Crystal record: Li2P3Cl3 (Pmmm)

Li2P3Cl3 was built from Ag2P3Cl3 (Pmmm; itself made from AgTe3 by substitution) by replacing Ag by Li.

How was it computed?
Structure relaxed by PBE in the program GPAW. Relaxed separately: the machine-learned potential PET-OMAD-S.

Computing times, on virtual CPUs of a shared server
Method | k-points | One run
PBE (GPAW) | 14×8×4 | 3.4 min on 6 CPUs
r2SCAN (VASP) | 14×8×4 | not given
PET-OMAD-S | n/a | under 1 s on 1 CPU
One run is the wall time to compute the 8-atom cell from scratch, at fixed geometry with those k-points, plus any analysis of its bands, orbitals and charges, which differs between methods.

An atom moved by 1.4 Å as the cell relaxed, so its bonds may not be those that it was built with. The cell's proportions changed by 26% as it relaxed. A machine-learned potential finds that this structure, once disturbed, distorts and gains at least 810 meV per atom. The density of states is a broadened average over interpolated bands, and can be 20% or more from the value at the Fermi level itself. The formation energy's elemental references include orthorhombic P.

Where are the atoms?
{"space_group": "Pmmm (No. 47)", "abc_angstrom": [2.963, 4.933, 13.187], "angles": [90, 90, 90], "sites": [["P", "1c", 0, 0, 0.5], ["P", "2r", 0, 0.5, 0.1791], ["Cl", "2q", 0, 0, 0.1665], ["Cl", "1g", 0, 0.5, 0.5], ["Li", "1a", 0, 0, 0], ["Li", "1e", 0, 0.5, 0]]}

What does the calculation predict?
Method | Formation energy (eV/atom) | Volume per atom (Å³) | Density of states at E_F (states/eV per atom)
PBE | 0.170 | 24.10 | 0.48
PET-OMAD-S | 0.150 | 20.87 | n/a

It has no band gap in PBE, and the states at the Fermi level are mainly P p. Local-orbital optB88-vdW in the program CP2K has no result, as it relaxes the crystal to another structure.

What is known of its stability?
At 0 K, PET-OMAD-S finds it unstable, with imaginary vibration at the zone centre (down to 402i cm⁻¹). In PBE it is unstable against its elements.